Relaxed structures: BaSrMgWO6

Hydrostatic pressure was applied to BaSrMgWO6. The atoms and the lattice relaxed at each pressure.

BaSrMgWO6 (F-43m), relaxed in r2SCAN (VASP):
{"group": "F-43m", "cell": {"a": 8.022}, "sites": [["Ba", "4a", 0, 0, 0], ["Mg", "4c", 0.25, 0.25, 0.25], ["O", "24g", 0.0094, 0.25, 0.75], ["Sr", "4b", 0, 0, 0.5], ["W", "4d", 0.25, 0.25, 0.75]]}

BaSrMgWO6 (F-43m), relaxed in PBEsol (VASP):
{"group": "F-43m", "cell": {"a": 7.99}, "sites": [["Ba", "4a", 0, 0, 0], ["Mg", "4c", 0.25, 0.25, 0.25], ["O", "24g", 0.0088, 0.25, 0.75], ["Sr", "4b", 0, 0, 0.5], ["W", "4d", 0.25, 0.25, 0.75]]}

BaSrMgWO6 (F-43m), relaxed in MS1 (VASP):
{"group": "F-43m", "cell": {"a": 8.052}, "sites": [["Ba", "4a", 0, 0, 0], ["Mg", "4c", 0.25, 0.25, 0.25], ["O", "24g", 0.0098, 0.25, 0.75], ["Sr", "4b", 0, 0, 0.5], ["W", "4d", 0.25, 0.25, 0.75]]}

BaSrMgWO6 (F-43m), relaxed in HSE06 (VASP):
{"group": "F-43m", "cell": {"a": 8.012}, "sites": [["Ba", "4a", 0, 0, 0], ["Mg", "4c", 0.25, 0.25, 0.25], ["O", "24g", 0.0105, 0.25, 0.75], ["Sr", "4b", 0, 0, 0.5], ["W", "4d", 0.25, 0.25, 0.75]]}

BaSrMgWO6 (F-43m), at 2.5 GPa, relaxed in r2SCAN (VASP):
{"group": "F-43m", "cell": {"a": 7.977}, "sites": [["Ba", "4a", 0, 0, 0], ["Mg", "4c", 0.25, 0.25, 0.25], ["O", "24g", 0.0087, 0.25, 0.75], ["Sr", "4b", 0, 0, 0.5], ["W", "4d", 0.25, 0.25, 0.75]]}

BaSrMgWO6 (F-43m), at 2.5 GPa, relaxed in PBEsol (VASP):
{"group": "F-43m", "cell": {"a": 7.945}, "sites": [["Ba", "4a", 0, 0, 0], ["Mg", "4c", 0.25, 0.25, 0.25], ["O", "24g", 0.0081, 0.25, 0.75], ["Sr", "4b", 0, 0, 0.5], ["W", "4d", 0.25, 0.25, 0.75]]}

BaSrMgWO6 (F-43m), at 2.5 GPa, relaxed in MS1 (VASP):
{"group": "F-43m", "cell": {"a": 8.004}, "sites": [["Ba", "4a", 0, 0, 0], ["Mg", "4c", 0.25, 0.25, 0.25], ["O", "24g", 0.009, 0.25, 0.75], ["Sr", "4b", 0, 0, 0.5], ["W", "4d", 0.25, 0.25, 0.75]]}

BaSrMgWO6 (F-43m), at 2.5 GPa, relaxed in HSE06 (VASP):
{"group": "F-43m", "cell": {"a": 7.966}, "sites": [["Ba", "4a", 0, 0, 0], ["Mg", "4c", 0.25, 0.25, 0.25], ["O", "24g", 0.0097, 0.25, 0.75], ["Sr", "4b", 0, 0, 0.5], ["W", "4d", 0.25, 0.25, 0.75]]}

BaSrMgWO6 (F-43m), at 5 GPa, relaxed in r2SCAN (VASP):
{"group": "F-43m", "cell": {"a": 7.935}, "sites": [["Ba", "4a", 0, 0, 0], ["Mg", "4c", 0.25, 0.25, 0.25], ["O", "24g", 0.008, 0.25, 0.75], ["Sr", "4b", 0, 0, 0.5], ["W", "4d", 0.25, 0.25, 0.75]]}

BaSrMgWO6 (F-43m), at 5 GPa, relaxed in PBEsol (VASP):
{"group": "F-43m", "cell": {"a": 7.902}, "sites": [["Ba", "4a", 0, 0, 0], ["Mg", "4c", 0.25, 0.25, 0.25], ["O", "24g", 0.0074, 0.25, 0.75], ["Sr", "4b", 0, 0, 0.5], ["W", "4d", 0.25, 0.25, 0.75]]}

BaSrMgWO6 (F-43m), at 5 GPa, relaxed in MS1 (VASP):
{"group": "F-43m", "cell": {"a": 7.961}, "sites": [["Ba", "4a", 0, 0, 0], ["Mg", "4c", 0.25, 0.25, 0.25], ["O", "24g", 0.0083, 0.25, 0.75], ["Sr", "4b", 0, 0, 0.5], ["W", "4d", 0.25, 0.25, 0.75]]}

BaSrMgWO6 (F-43m), at 5 GPa, relaxed in HSE06 (VASP):
{"group": "F-43m", "cell": {"a": 7.924}, "sites": [["Ba", "4a", 0, 0, 0], ["Mg", "4c", 0.25, 0.25, 0.25], ["O", "24g", 0.009, 0.25, 0.75], ["Sr", "4b", 0, 0, 0.5], ["W", "4d", 0.25, 0.25, 0.75]]}

BaSrMgWO6 (F-43m), at 7.5 GPa, relaxed in r2SCAN (VASP):
{"group": "F-43m", "cell": {"a": 7.897}, "sites": [["Ba", "4a", 0, 0, 0], ["Mg", "4c", 0.25, 0.25, 0.25], ["O", "24g", 0.0074, 0.25, 0.75], ["Sr", "4b", 0, 0, 0.5], ["W", "4d", 0.25, 0.25, 0.75]]}

BaSrMgWO6 (F-43m), at 7.5 GPa, relaxed in PBEsol (VASP):
{"group": "F-43m", "cell": {"a": 7.863}, "sites": [["Ba", "4a", 0, 0, 0], ["Mg", "4c", 0.25, 0.25, 0.25], ["O", "24g", 0.0068, 0.25, 0.75], ["Sr", "4b", 0, 0, 0.5], ["W", "4d", 0.25, 0.25, 0.75]]}

BaSrMgWO6 (F-43m), at 7.5 GPa, relaxed in MS1 (VASP):
{"group": "F-43m", "cell": {"a": 7.92}, "sites": [["Ba", "4a", 0, 0, 0], ["Mg", "4c", 0.25, 0.25, 0.25], ["O", "24g", 0.0076, 0.25, 0.75], ["Sr", "4b", 0, 0, 0.5], ["W", "4d", 0.25, 0.25, 0.75]]}

BaSrMgWO6 (F-43m), at 7.5 GPa, relaxed in HSE06 (VASP):
{"group": "F-43m", "cell": {"a": 7.885}, "sites": [["Ba", "4a", 0, 0, 0], ["Mg", "4c", 0.25, 0.25, 0.25], ["O", "24g", 0.0084, 0.25, 0.75], ["Sr", "4b", 0, 0, 0.5], ["W", "4d", 0.25, 0.25, 0.75]]}
